Relaxed structures: Pt2Se3Te

In Pt2Se3Te, one Te atom in 4 was replaced by As, Br or Bi. All runs used one cell of 24 atoms, in which the atoms and the lattice relaxed.

As substituting for Te in Pt2Se3Te (P2/m), 1 in 4, relaxed in r2SCAN+rVV10:
24
Lattice="6.596 -3.8045 -0.0004 -6.596 -3.8045 0.0004 -0.0101 3.8045 -10.2215" pbc="T T T"
Te 1.098 1.902 -9.028
As 1.08 -1.902 -8.881
Se -2.2 0 -8.858
Se 4.396 0 -8.858
Pt -0.017 -3.774 -7.632
Pt -3.273 -1.902 -7.615
Pt 3.282 -1.902 -7.644
Pt -0.017 -0.031 -7.632
Se 2.176 -3.785 -6.411
Se 2.176 -0.019 -6.411
Se -1.074 -1.902 -6.302
Se 5.493 -1.902 -6.268
Se -5.523 -1.902 -3.955
Se 1.097 -1.902 -3.941
Se -2.195 -3.82 -3.847
Se -2.195 0.016 -3.847
Pt 0.023 -3.806 -2.616
Pt -3.336 -1.902 -2.628
Pt 3.274 -1.902 -2.588
Pt 0.023 0.002 -2.616
Se -4.41 -3.788 -1.358
Se 2.186 -3.821 -1.358
Te -1.067 -5.707 -1.156
Te -1.118 -1.902 -1.207

As substituting for Te in Pt2Se3Te (P2/m), 1 in 4, relaxed in rVV10:
24
Lattice="6.738 -3.8895 0.0105 -6.738 -3.8895 -0.0105 -0.0271 3.8895 -10.3405" pbc="T T T"
Te 1.117 1.945 -9.13
As 1.103 -1.945 -8.985
Se -2.252 0.001 -8.966
Se 4.486 -0.001 -8.955
Pt -0.021 -3.857 -7.708
Pt -3.351 -1.945 -7.696
Pt 3.346 -1.945 -7.714
Pt -0.021 -0.033 -7.708
Se 2.215 -3.869 -6.455
Se 2.215 -0.021 -6.455
Se -1.106 -1.945 -6.357
Se 5.604 -1.945 -6.302
Se -5.651 -1.945 -4.032
Se 1.113 -1.945 -4.005
Se -2.251 -3.907 -3.925
Se -2.251 0.018 -3.925
Pt 0.011 -3.892 -2.66
Pt -3.417 -1.945 -2.678
Pt 0.011 0.002 -2.66
Pt 3.335 -1.945 -2.624
Se -4.517 -3.87 -1.38
Se 2.221 -3.909 -1.369
Te -1.106 -5.834 -1.174
Te -1.157 -1.945 -1.223

Br substituting for Te in Pt2Se3Te (P2/m), 1 in 4, relaxed in r2SCAN+rVV10:
24
Lattice="6.571 -3.7901 0.0409 -6.571 -3.7901 -0.0409 -0.0683 3.7901 -10.6475" pbc="T T T"
Br 1.066 -1.895 -9.319
Te 1.09 1.895 -9.296
Se -2.194 0.008 -9.105
Se 4.377 -0.008 -9.064
Pt -3.271 -1.895 -7.859
Pt -0.047 -3.808 -7.813
Pt 3.33 -1.895 -7.776
Pt -0.047 0.018 -7.813
Se 2.167 -3.793 -6.568
Se 2.167 0.003 -6.568
Se -1.114 -1.895 -6.495
Se 5.495 -1.895 -6.523
Se -5.562 -1.895 -4.185
Se -2.219 -3.806 -4.076
Se 1.034 -1.895 -4.138
Se -2.219 0.016 -4.076
Pt -3.362 -1.895 -2.861
Pt -0.035 -3.789 -2.8
Pt 3.206 -1.895 -2.794
Pt -0.035 -0.001 -2.8
Se -4.436 -3.782 -1.585
Se 2.135 -3.798 -1.544
Te -1.174 -1.895 -1.365
Te -1.172 -5.685 -1.35

Br substituting for Te in Pt2Se3Te (P2/m), 1 in 4, relaxed in rVV10:
24
Lattice="6.7348 -3.8869 0.039 -6.7348 -3.8869 -0.039 -0.0678 3.8869 -10.5135" pbc="T T T"
Br 1.101 -1.943 -9.293
Te 1.116 1.943 -9.242
Se -2.255 0.007 -9.055
Se 4.48 -0.007 -9.016
Pt -0.048 -3.901 -7.751
Pt -3.356 -1.943 -7.789
Pt -0.048 0.014 -7.751
Pt 3.405 -1.943 -7.712
Se 2.215 -3.884 -6.482
Se 2.215 -0.003 -6.482
Se -1.135 -1.943 -6.412
Se 5.629 -1.943 -6.432
Se -5.695 -1.943 -4.134
Se 1.062 -1.943 -4.093
Se -2.272 -3.902 -4.029
Se -2.272 0.015 -4.029
Pt -3.444 -1.943 -2.782
Pt -0.031 -3.886 -2.729
Pt 3.29 -1.943 -2.728
Pt -0.031 -0.001 -2.729
Se -4.542 -3.886 -1.496
Se 2.193 -3.888 -1.457
Te -1.197 -5.83 -1.263
Te -1.196 -1.943 -1.278

Bi substituting for Te in Pt2Se3Te (P2/m), 1 in 4, relaxed in r2SCAN+rVV10:
24
Lattice="6.6231 -3.8218 0.0376 -6.6231 -3.8218 -0.0376 -0.0646 3.8218 -10.4093" pbc="T T T"
Bi 1.11 -1.911 -9.242
Te 1.077 1.911 -9.099
Se -2.21 0.015 -8.92
Se 4.413 -0.015 -8.883
Pt -0.053 -3.835 -7.684
Pt -3.305 -1.911 -7.714
Pt 3.342 -1.911 -7.656
Pt -0.053 0.013 -7.684
Se 2.161 -3.801 -6.49
Se 2.161 -0.02 -6.49
Se -1.093 -1.911 -6.413
Se 5.506 -1.911 -6.175
Se -5.586 -1.911 -4.079
Se -2.234 -3.831 -3.964
Se 1.053 -1.911 -4.029
Se -2.234 0.009 -3.964
Pt -0.025 -3.822 -2.715
Pt -3.382 -1.911 -2.747
Pt 3.238 -1.911 -2.695
Pt -0.025 0 -2.715
Se -4.473 -3.809 -1.506
Se 2.15 -3.835 -1.468
Te -1.151 -5.733 -1.287
Te -1.162 -1.911 -1.291

Bi substituting for Te in Pt2Se3Te (P2/m), 1 in 4, relaxed in rVV10:
24
Lattice="6.7702 -3.9077 0.0506 -6.7702 -3.9077 -0.0506 -0.0859 3.9077 -10.4905" pbc="T T T"
Bi 1.133 -1.954 -9.34
Te 1.095 1.954 -9.191
Se -2.265 0.015 -9.018
Se 4.506 -0.015 -8.967
Pt -0.062 -3.921 -7.751
Pt -3.389 -1.954 -7.787
Pt -0.062 0.013 -7.751
Pt 3.407 -1.954 -7.716
Se 2.197 -3.887 -6.522
Se -1.129 -1.954 -6.453
Se 2.197 -0.021 -6.522
Se 5.615 -1.954 -6.198
Se -5.719 -1.954 -4.131
Se 1.068 -1.954 -4.067
Se -2.291 -3.918 -4.013
Se -2.291 0.011 -4.013
Pt -3.467 -1.954 -2.771
Pt -0.038 -3.908 -2.73
Pt 3.299 -1.954 -2.702
Pt -0.038 0 -2.73
Se -4.587 -3.893 -1.503
Se 2.184 -3.922 -1.453
Te -1.192 -5.862 -1.277
Te -1.202 -1.954 -1.281
